Relaxed structures: MoN

One point defect at a time was put into MoN: N vacancy; Mo vacancy (site 1 of 2); Mo vacancy (site 2 of 2). The perfect cell has 32 atoms. Its lattice was held, and the atoms relaxed.

A neutral Mo vacancy (site 2 of 2) in MoN (P63/mmc), 32-atom cell, relaxed in LDA:
{"group": "P-3m1", "cell": {"a": 5.636, "c": 11.228}, "sites": [["Mo", "1a", 0, 0, 0], ["Mo", "2c", 0, 0, 0.2581], ["Mo", "3e", 0, 0.5, 0], ["Mo", "3f", 0, 0.5, 0.5], ["Mo", "6i", 0.0046, 0.5023, 0.2518], ["N", "2d", "1/3", "2/3", 0.6269], ["N", "2d", "1/3", "2/3", 0.8693], ["N", "6i", 0.1663, 0.3327, 0.1305], ["N", "6i", 0.1683, 0.3366, 0.3715]]}
